Relaxed structures: TiV3O8

The Ti and V atoms of TiV3O8 were arranged in different patterns on the sites that they share. All patterns used one cell of 24 atoms with 8 of these sites, and the atoms and the lattice relaxed.

TiV3O8 (Pmmm), spin-polarized, relaxed in PBE:
{"group": "Pmmm", "cell": {"a": 2.873, "b": 6.493, "c": 6.528}, "sites": [["O", "2o", 0.5, 0.3002, 0], ["O", "2p", 0.5, 0.1986, 0.5], ["O", "2q", 0, 0, 0.1979], ["O", "2r", 0, 0.5, 0.3061], ["Ti", "1e", 0, 0.5, 0], ["V", "1b", 0.5, 0, 0], ["V", "1c", 0, 0, 0.5], ["V", "1h", 0.5, 0.5, 0.5]]}
